Computed properties of Ru2Co4Cu (R3m)

The starting structure is that of Co (Fm-3m), with 1/7 of the Co replaced by Cu and 2/7 of the Co replaced by Ru in one ordered arrangement.

The geometry is from PBEsol (VASP, 500 eV cutoff) under symmetry constraints. Single-point runs followed with r2SCAN (VASP). Values from the machine-learned potential MACE-MPA-0 follow a separate relaxation.

Computing times, on virtual CPUs of a shared Intel Xeon server
Method | k-points | One run
PBEsol (VASP) | 15×15×15 | not given
r2SCAN (VASP) | 15×15×15 | not given
MACE-MPA-0 | n/a | under 1 s on 1 CPU
PBEsol+DMFT (w2dynamics) | 16×16×16 | 21 min on 16 CPUs
One run is the wall time to compute the 7-atom cell from scratch, at fixed geometry with those k-points, plus any analysis of its bands, orbitals and charges, which differs between methods. DMFT's k-points and times are for primitive cells, which can have fewer atoms, and one run covers its bands and all the iterations of its loop.

The spins were started parallel, and another order may lie lower.

The crystal is trigonal (R3m). Its primitive cell in JSON:
{"lattice_angstrom": [[2.5517, 0.0, 0.0], [-1.2758, -2.2098, 0.0], [0.0, 1.4732, -14.3256]], "species": ["Co", "Co", "Co", "Co", "Cu", "Ru", "Ru"], "fractional": [[0.9986, 0.9972, 0.9958], [0.4293, 0.8585, 0.2878], [0.1413, 0.2827, 0.424], [0.2877, 0.5754, 0.8632], [0.5733, 0.1467, 0.72], [0.7144, 0.4287, 0.1431], [0.8554, 0.7108, 0.5662]]}

At 0 K, MACE-MPA-0 finds no imaginary vibration at the zone centre. In PBEsol it is unstable against its elements.

Property | PBEsol | MACE-MPA-0 | r2SCAN
Formation energy (eV/atom) | 0.191 | 0.174 | n/a
Spin moment per atom (μB) | 0.81 | n/a | 1.25
Volume per atom (Å³) | 11.54 | 12.14 | n/a
Bulk modulus (GPa) | n/a | 211 | n/a

It has no band gap in PBEsol, and the states at the Fermi level are mainly Co d and Ru d. In Quantum ESPRESSO, PBEsol gives a spin moment per atom of 0.90 μB. Dynamical mean-field theory (PBEsol+DMFT in w2dynamics; U = 7.3 eV and J = 0.88 eV on Co d; U = 4.7 eV and J = 0.62 eV on Ru d) describes the paramagnet at 600 K. Such results depend on U and J. The paramagnet is a Fermi liquid. It has a mass enhancement of 2.0 and unscreened d moments of up to 0.9 μB.